Relaxed structures: ThCoGa4

Films of ThCoGa4 with (110) faces were cut to different thicknesses. Each has the bulk's composition, and bare surfaces. Indices refer to the conventional cell of the ordered crystal (Cmcm). The in-plane lattice was held at the bulk's, and all atoms relaxed.

ThCoGa4 (Cmcm), relaxed in r2SCAN:
{"group": "Cmcm", "cell": {"a": 4.139, "b": 15.609, "c": 6.556}, "sites": [["Co", "4c", 0, 0.2736, 0.75], ["Ga", "4a", 0, 0, 0], ["Ga", "4c", 0, 0.4217, 0.75], ["Ga", "8f", 0, 0.1912, 0.0563], ["Th", "4c", 0, 0.3845, 0.25]]}

ThCoGa4 (Cmcm), relaxed in PBEsol:
{"group": "Cmcm", "cell": {"a": 4.116, "b": 15.459, "c": 6.511}, "sites": [["Co", "4c", 0, 0.2735, 0.75], ["Ga", "4a", 0, 0, 0], ["Ga", "4c", 0, 0.423, 0.75], ["Ga", "8f", 0, 0.1897, 0.0558], ["Th", "4c", 0, 0.3831, 0.25]]}

The (110) surface of ThCoGa4 (Cmcm), 4.0 Å film, relaxed in r2SCAN:
12
Lattice="6.5561 0 0 0 8.0741 0 0 0 16.3656" pbc="T T F"
Ga 0.358 4.339 6.909
Ga 2.92 4.339 6.909
Ga 4.917 0.652 7.077
Th 1.639 1.558 7.135
Co 4.917 3.03 7.299
Ga 0 7.005 8.183
Ga 3.278 7.005 8.183
Co 1.639 2.906 9.066
Th 4.917 4.378 9.231
Ga 1.639 5.283 9.289
Ga 3.636 1.596 9.456
Ga 6.198 1.596 9.456

The (110) surface of ThCoGa4 (Cmcm), 4.0 Å film, relaxed in PBEsol:
12
Lattice="6.5109 0 0 0 7.9989 0 0 0 16.3656" pbc="T T F"
Ga 0.346 4.332 6.94
Ga 2.91 4.332 6.94
Ga 4.883 0.63 7.009
Th 1.628 1.558 7.115
Co 4.883 2.988 7.325
Ga 0 6.94 8.183
Ga 3.255 6.94 8.183
Co 1.628 2.892 9.041
Th 4.883 4.322 9.251
Ga 3.601 1.548 9.426
Ga 6.165 1.548 9.426
Ga 1.628 5.25 9.357

The (110) surface of ThCoGa4 (Cmcm), 8.0 Å film, relaxed in r2SCAN:
24
Lattice="6.5561 0 0 0 8.0741 0 0 0 20.3435" pbc="T T F"
Ga 4.917 0.622 6.767
Th 1.639 1.495 6.86
Ga 0.341 4.331 7.23
Ga 2.937 4.331 7.23
Co 4.917 2.951 7.347
Ga 0.186 6.988 7.964
Ga 3.092 6.988 7.964
Ga 3.657 1.76 9.073
Ga 6.177 1.76 9.073
Co 1.639 2.998 9.129
Th 4.917 4.753 9.56
Ga 1.639 5.249 9.925
Ga 4.917 7.691 10.418
Th 1.639 0.113 10.784
Co 4.917 1.869 11.215
Ga 0.379 3.106 11.27
Ga 2.899 3.106 11.27
Ga 3.464 5.953 12.379
Ga 6.37 5.953 12.379
Co 1.639 1.915 12.996
Ga 3.62 0.536 13.113
Ga 6.215 0.536 13.113
Th 4.917 3.372 13.483
Ga 1.639 4.244 13.576

The (110) surface of ThCoGa4 (Cmcm), 8.0 Å film, relaxed in PBEsol:
24
Lattice="6.5109 0 0 0 7.9989 0 0 0 20.3435" pbc="T T F"
Ga 4.883 0.636 6.757
Th 1.628 1.498 6.883
Ga 0.338 4.322 7.229
Ga 2.918 4.322 7.229
Co 4.883 2.946 7.379
Ga 0.158 6.951 8.021
Ga 3.098 6.951 8.021
Ga 3.625 1.719 9.078
Ga 6.142 1.719 9.078
Co 1.628 2.992 9.122
Th 4.883 4.674 9.552
Ga 1.628 5.237 9.916
Ga 4.883 7.583 10.428
Th 1.628 0.147 10.791
Co 4.883 1.829 11.222
Ga 0.369 3.102 11.265
Ga 2.886 3.102 11.265
Ga 3.413 5.869 12.323
Ga 6.353 5.869 12.323
Co 1.628 1.875 12.965
Ga 3.593 0.499 13.115
Ga 6.173 0.499 13.115
Th 4.883 3.323 13.46
Ga 1.628 4.185 13.586

The (110) surface of ThCoGa4 (Cmcm), 11.9 Å film, relaxed in r2SCAN:
36
Lattice="6.5561 0 0 0 8.0741 0 0 0 24.3214" pbc="T T F"
Ga 4.917 0.612 6.764
Th 1.639 1.513 6.872
Ga 0.338 4.309 7.245
Ga 2.94 4.309 7.245
Co 4.917 2.916 7.316
Ga 0.175 6.978 7.91
Ga 3.104 6.978 7.91
Ga 3.661 1.822 9.065
Ga 6.173 1.822 9.065
Co 1.639 3.004 9.238
Th 4.917 4.758 9.591
Ga 1.639 5.271 9.774
Ga 4.917 7.689 10.325
Th 1.639 0.113 10.657
Co 4.917 1.825 11.172
Ga 0.361 3.102 11.381
Ga 2.917 3.102 11.381
Ga 0 5.936 12.161
Ga 3.278 5.936 12.161
Ga 3.639 0.695 12.94
Ga 6.195 0.695 12.94
Co 1.639 1.972 13.149
Th 4.917 3.684 13.664
Ga 1.639 4.182 13.996
Ga 4.917 6.6 14.547
Th 1.639 7.113 14.73
Co 4.917 0.793 15.083
Ga 0.383 1.975 15.256
Ga 2.895 1.975 15.256
Ga 3.453 4.893 16.411
Ga 6.382 4.893 16.411
Co 1.639 0.881 17.005
Ga 3.616 7.562 17.076
Ga 6.218 7.562 17.076
Th 4.917 2.284 17.45
Ga 1.639 3.185 17.558

The (110) surface of ThCoGa4 (Cmcm), 11.9 Å film, relaxed in PBEsol:
36
Lattice="6.5109 0 0 0 7.9989 0 0 0 24.3214" pbc="T T F"
Ga 4.883 0.64 6.763
Th 1.628 1.528 6.907
Ga 0.334 4.312 7.252
Ga 2.921 4.312 7.252
Co 4.883 2.929 7.362
Ga 0.147 6.955 7.974
Ga 3.108 6.955 7.974
Ga 3.63 1.781 9.083
Ga 6.137 1.781 9.083
Co 1.628 2.997 9.234
Th 4.883 4.691 9.59
Ga 1.628 5.257 9.79
Ga 4.883 7.591 10.351
Th 1.628 0.138 10.677
Co 4.883 1.805 11.187
Ga 0.355 3.099 11.381
Ga 2.9 3.099 11.381
Ga 0 5.88 12.161
Ga 3.255 5.88 12.161
Ga 3.611 0.662 12.94
Ga 6.156 0.662 12.94
Co 1.628 1.957 13.134
Th 4.883 3.624 13.645
Ga 1.628 4.17 13.97
Ga 4.883 6.504 14.531
Th 1.628 7.07 14.732
Co 4.883 0.764 15.088
Ga 0.374 1.981 15.239
Ga 2.881 1.981 15.239
Ga 3.403 4.806 16.347
Ga 6.364 4.806 16.347
Co 1.628 0.832 16.96
Ga 3.59 7.448 17.07
Ga 6.177 7.448 17.07
Th 4.883 2.234 17.415
Ga 1.628 3.122 17.558
